Computed properties of Ga3SbSeTe5 (Cm)

Ga3SbSeTe5 was modelled from Bi3SbSeTe5 (Cm; itself made from Bi2Te3 by substitution) by replacing Bi by Ga.

We optimised the atoms and lattice with plane-wave PBE in VASP, keeping the symmetry. For comparison we relaxed it with the machine-learned potential PET-OMat-S.

Computing times, on virtual CPUs of a shared server
Method | k-points | Work | Runs | Total CPU time
PBE (VASP) | 7×4×7 or 8×5×8 | 5 cells of 10 atoms, relaxed | 69 | 9 h
PET-OMat-S | n/a | 5 cells of 10 atoms, relaxed, some with phonons | 235 | 0.9 min
This crystal was computed as one of a series. A total includes any relaxation, mostly from another method's geometry, and further runs for band edges, spin states, other properties or references, whose cells and meshes can differ.

A machine-learned potential finds that this structure, once disturbed, distorts and gains at least 32 meV per atom.

Method | Formation energy (eV/atom) | Volume per atom (Å³)
PBE | −0.195 | 31.30
PET-OMat-S | −0.200 | 31.58

It has no band gap in PBE.

At 0 K, PET-OMat-S finds it unstable, with imaginary vibration at the zone centre (down to 33i cm⁻¹).

data_Ga3SbSeTe5
_symmetry_space_group_name_H-M 'Cm'
_symmetry_Int_Tables_number 8
_cell_length_a 21.376
_cell_length_b 4.051
_cell_length_c 7.269
_cell_angle_alpha 90
_cell_angle_beta 96.06
_cell_angle_gamma 90
loop_
_atom_site_label
_atom_site_fract_x
_atom_site_fract_y
_atom_site_fract_z
Se1 0.8262 0 0.6007
Sb1 0.9183 0 0.3096
Te1 0.162 0 0.3869
Te2 0.0124 0 0.0488
Te3 0.3422 0 0.0796
Te4 0.6644 0 0.8822
Te5 0.4949 0 0.5867
Ga1 0.5967 0 0.1771
Ga2 0.3819 0 0.7387
Ga3 0.1009 0 0.6896

Sb has 1 Se at 3.04 and 5 Te at 2.91 to 3.19 Å.